Relaxed structures: V6Cr2Mo3In

Hydrostatic pressure was applied to V6Cr2Mo3In. The atoms and the lattice relaxed at each pressure.

V6Cr2Mo3In (Immm), at 3 GPa, relaxed in r2SCAN:
{"group": "Immm", "cell": {"a": 4.283, "b": 6.082, "c": 12.731}, "sites": [["Cr", "4i", 0, 0, 0.1691], ["In", "2c", 0, 0, 0.5], ["Mo", "2b", 0, 0.5, 0.5], ["Mo", "4j", 0, 0.5, 0.162], ["V", "4g", 0, 0.221, 0], ["V", "8l", 0, 0.2605, 0.3247]]}

V6Cr2Mo3In (Immm), at 3 GPa, relaxed in PBEsol:
{"group": "Immm", "cell": {"a": 4.25, "b": 6.046, "c": 12.644}, "sites": [["Cr", "4i", 0, 0, 0.169], ["In", "2c", 0, 0, 0.5], ["Mo", "2b", 0, 0.5, 0.5], ["Mo", "4j", 0, 0.5, 0.1623], ["V", "4g", 0, 0.2216, 0], ["V", "8l", 0, 0.2605, 0.3249]]}

V6Cr2Mo3In (Immm), at 3 GPa, relaxed in HSE06:
{"group": "Immm", "cell": {"a": 4.28, "b": 6.053, "c": 12.633}, "sites": [["Cr", "4i", 0, 0, 0.1696], ["In", "2c", 0, 0, 0.5], ["Mo", "2b", 0, 0.5, 0.5], ["Mo", "4j", 0, 0.5, 0.1615], ["V", "4g", 0, 0.218, 0], ["V", "8l", 0, 0.2615, 0.3236]]}

V6Cr2Mo3In (Immm), at 6 GPa, relaxed in r2SCAN:
{"group": "Immm", "cell": {"a": 4.264, "b": 6.056, "c": 12.679}, "sites": [["Cr", "4i", 0, 0, 0.1691], ["In", "2c", 0, 0, 0.5], ["Mo", "2b", 0, 0.5, 0.5], ["Mo", "4j", 0, 0.5, 0.1619], ["V", "4g", 0, 0.2213, 0], ["V", "8l", 0, 0.2604, 0.3248]]}

V6Cr2Mo3In (Immm), at 6 GPa, relaxed in PBEsol:
{"group": "Immm", "cell": {"a": 4.231, "b": 6.021, "c": 12.592}, "sites": [["Cr", "4i", 0, 0, 0.169], ["In", "2c", 0, 0, 0.5], ["Mo", "2b", 0, 0.5, 0.5], ["Mo", "4j", 0, 0.5, 0.1621], ["V", "4g", 0, 0.2219, 0], ["V", "8l", 0, 0.2604, 0.325]]}

V6Cr2Mo3In (Immm), at 6 GPa, relaxed in HSE06:
{"group": "Immm", "cell": {"a": 4.26, "b": 6.027, "c": 12.588}, "sites": [["Cr", "4i", 0, 0, 0.1696], ["In", "2c", 0, 0, 0.5], ["Mo", "2b", 0, 0.5, 0.5], ["Mo", "4j", 0, 0.5, 0.1613], ["V", "4g", 0, 0.2185, 0], ["V", "8l", 0, 0.2613, 0.3238]]}

V6Cr2Mo3In (Immm), at 9 GPa, relaxed in r2SCAN:
{"group": "Immm", "cell": {"a": 4.245, "b": 6.031, "c": 12.63}, "sites": [["Cr", "4i", 0, 0, 0.1691], ["In", "2c", 0, 0, 0.5], ["Mo", "2b", 0, 0.5, 0.5], ["Mo", "4j", 0, 0.5, 0.1618], ["V", "4g", 0, 0.2216, 0], ["V", "8l", 0, 0.2603, 0.3249]]}

V6Cr2Mo3In (Immm), at 9 GPa, relaxed in PBEsol:
{"group": "Immm", "cell": {"a": 4.214, "b": 5.996, "c": 12.543}, "sites": [["Cr", "4i", 0, 0, 0.169], ["In", "2c", 0, 0, 0.5], ["Mo", "2b", 0, 0.5, 0.5], ["Mo", "4j", 0, 0.5, 0.162], ["V", "4g", 0, 0.2221, 0], ["V", "8l", 0, 0.2603, 0.3251]]}

V6Cr2Mo3In (Immm), at 9 GPa, relaxed in HSE06:
{"group": "Immm", "cell": {"a": 4.241, "b": 6.004, "c": 12.544}, "sites": [["Cr", "4i", 0, 0, 0.1696], ["In", "2c", 0, 0, 0.5], ["Mo", "2b", 0, 0.5, 0.5], ["Mo", "4j", 0, 0.5, 0.1612], ["V", "4g", 0, 0.2189, 0], ["V", "8l", 0, 0.2612, 0.3239]]}

V6Cr2Mo3In (Immm), at 12 GPa, relaxed in r2SCAN:
{"group": "Immm", "cell": {"a": 4.228, "b": 6.007, "c": 12.582}, "sites": [["Cr", "4i", 0, 0, 0.1692], ["In", "2c", 0, 0, 0.5], ["Mo", "2b", 0, 0.5, 0.5], ["Mo", "4j", 0, 0.5, 0.1617], ["V", "4g", 0, 0.2218, 0], ["V", "8l", 0, 0.2602, 0.325]]}

V6Cr2Mo3In (Immm), at 12 GPa, relaxed in PBEsol:
{"group": "Immm", "cell": {"a": 4.197, "b": 5.974, "c": 12.496}, "sites": [["Cr", "4i", 0, 0, 0.1691], ["In", "2c", 0, 0, 0.5], ["Mo", "2b", 0, 0.5, 0.5], ["Mo", "4j", 0, 0.5, 0.1619], ["V", "4g", 0, 0.2223, 0], ["V", "8l", 0, 0.2602, 0.3252]]}

V6Cr2Mo3In (Immm), at 12 GPa, relaxed in HSE06:
{"group": "Immm", "cell": {"a": 4.223, "b": 5.981, "c": 12.501}, "sites": [["Cr", "4i", 0, 0, 0.1696], ["In", "2c", 0, 0, 0.5], ["Mo", "2b", 0, 0.5, 0.5], ["Mo", "4j", 0, 0.5, 0.1611], ["V", "4g", 0, 0.2193, 0], ["V", "8l", 0, 0.261, 0.3241]]}
